AgCu2Ge (Fm-3m)

AgCu2Ge was modelled from LiCu2Ge (Fm-3m) by replacing Li by Ag.

Method
r2SCAN: meta-GGA DFT (VASP), gave the structure
PBEsol: plane-wave DFT (VASP), relaxed for itself
PET-OMat-S: machine-learned potential, relaxed for itself
MS2: meta-GGA DFT (GPAW), relaxed for itself

Computing times, on virtual CPUs of a shared Intel Xeon server
Method | k-points | One run
r2SCAN (VASP) | 11×11×11 | not given
r2SCAN (GPAW) | 11×11×11 | 1.6 min on 2 CPUs
PBEsol (VASP) | 11×11×11 | not given
MS2 (GPAW) | 11×11×11 | 85 s on 2 CPUs
PET-OMat-S | n/a | under 1 s on 1 CPU
One run is the wall time to compute the 4-atom cell from scratch, at fixed geometry with those k-points, plus any analysis of its bands, orbitals and charges, which differs between methods.

A machine-learned potential finds that this structure, once disturbed, distorts and gains at least 37 meV per atom. The Fermi velocity is from interpolated bands, which at times puts it 10 to 20% too low. The density of states is a broadened average over interpolated bands, and can be 20% or more from the value at the Fermi level itself.

Properties
Property | r2SCAN | PBEsol | PET-OMat-S | MS2
Formation energy (eV/atom) | 0.146 | 0.083 | 0.099 | 0.077
Volume per atom (Å³) | 14.19 | 13.95 | 14.63 | 13.90
Density of states at E_F (states/eV per atom) | 0.23 | 0.23 | n/a | 0.23
Highest phonon at Γ (cm⁻¹) | n/a | 175 | 165 | n/a
Mean Fermi velocity (10⁵ m/s) | 10.5 | 10.0 | n/a | 10.0

It has no band gap in r2SCAN.

Stability
At 0 K, PBEsol finds almost no stiffness against one strain. In r2SCAN it is unstable against its elements.

Structure
data_AgCu2Ge
_symmetry_space_group_name_H-M 'Fm-3m'
_symmetry_Int_Tables_number 225
_cell_length_a 6.101
_cell_length_b 6.101
_cell_length_c 6.101
_cell_angle_alpha 90
_cell_angle_beta 90
_cell_angle_gamma 90
loop_
_atom_site_label
_atom_site_fract_x
_atom_site_fract_y
_atom_site_fract_z
Ag1 0 0 0.5
Cu1 0.25 0.25 0.25
Ge1 0 0 0